HfGeSi4N8 (I-4)

This crystal was modelled from GeSi2N4 (I-42d; itself made from Si3N4 by substitution) by replacing 50% of the Ge by Hf in an ordered pattern.

How was it computed?
PBEsol: plane-wave DFT (GPAW), gave the structure
HSE06: hybrid DFT (VASP), at the PBEsol geometry
PET-MAD-S 1.6: machine-learned potential, relaxed for itself

Computing times, on virtual CPUs of a shared server
Method | k-points | One run
PBEsol (GPAW) | 5×5×5 | 3.6 min on 2 CPUs
r2SCAN (VASP) | 5×5×5 | not given
HSE06 (VASP) | 3×3×3 | not given
PET-MAD-S 1.6 | n/a | under 1 s on 1 CPU
One run is the wall time to compute the 14-atom cell from scratch, at fixed geometry with those k-points, plus any analysis of its bands, orbitals and charges, which differs between methods.

Where are the atoms?
The crystal is tetragonal (I-4). Its primitive cell in extended XYZ format, in Å:
14
Lattice="3.382 -3.382 -3.3012 -3.382 3.382 -3.3012 3.382 3.382 3.3012" pbc="T T T"
N -1.777 3.643 -2.311
N 3.66 1.676 -0.584
N -0.261 1.605 -0.99
N 0.261 5.159 -0.99
N 1.676 3.104 0.584
N 1.706 0.278 -2.717
N -0.278 1.706 -3.886
N 1.777 3.121 -2.311
Si 2.654 1.708 0.833
Si 0.728 1.674 -2.469
Si 1.708 4.11 -0.833
Si 1.674 -0.728 -4.134
Hf 3.382 0 -1.651
Ge 0 0 0

What does the calculation predict?
Property | PBEsol | HSE06 | PET-MAD-S 1.6
Band gap (eV) | 2.41 | 3.86 | n/a
Formation energy (eV/atom) | −0.924 | n/a | −1.052
Volume per atom (Å³) | 10.79 | n/a | 10.69
Bulk modulus (GPa) | n/a | n/a | 227

In PBEsol the gap is nearly direct; the valence edge is mainly N p; the conduction edge is mainly Ge s and N s. In VASP, PBEsol gives a formation energy of −1.010 eV/atom.

What is known of its stability?
At 0 K, PET-MAD-S 1.6 finds no imaginary vibration at the zone centre.